Relaxed structures: AgCuO

In AgCuO, one Ag atom in 8 was replaced by Ni or Pb. All runs used one cell of 24 atoms, in which the atoms and the lattice relaxed.

Ni substituting for Ag in AgCuO (Cmme), 1 in 8, spin-polarized, relaxed in PBE (VASP):
{"group": "C2/m", "cell": {"a": 8.59, "b": 11.921, "c": 7.921, "beta": 113.64}, "sites": [["Ag", "2b", 0, 0.5, 0], ["Ag", "4f", 0.25, 0.25, 0.5], ["Ag", "4g", 0, 0.2426, 0], ["Ag", "4i", 0.2468, 0, 0.4884], ["Cu", "8j", 0.1157, 0.3726, 0.746], ["Cu", "8j", 0.1175, 0.1239, 0.7646], ["Ni", "2a", 0, 0, 0], ["O", "4i", 0.0117, 0.5, 0.2721], ["O", "4i", 0.0117, 0, 0.2367], ["O", "8j", 0.2461, 0.2468, 0.7659]]}

Pb substituting for Ag in AgCuO (Cmme), 1 in 8, relaxed in PBE (VASP):
{"group": "C2/m", "cell": {"a": 8.624, "b": 12.162, "c": 8.148, "beta": 113.08}, "sites": [["Ag", "2b", 0, 0.5, 0], ["Ag", "4f", 0.25, 0.25, 0.5], ["Ag", "4g", 0, 0.2559, 0], ["Ag", "4i", 0.2294, 0.5, 0.4814], ["Cu", "8j", 0.1036, 0.3745, 0.7322], ["Cu", "8j", 0.1243, 0.1257, 0.7499], ["O", "4i", 0.2263, 0.5, 0.7434], ["O", "4i", 0.2484, 0.5, 0.2246], ["O", "8j", 0.0113, 0.2463, 0.2693], ["Pb", "2a", 0, 0, 0]]}
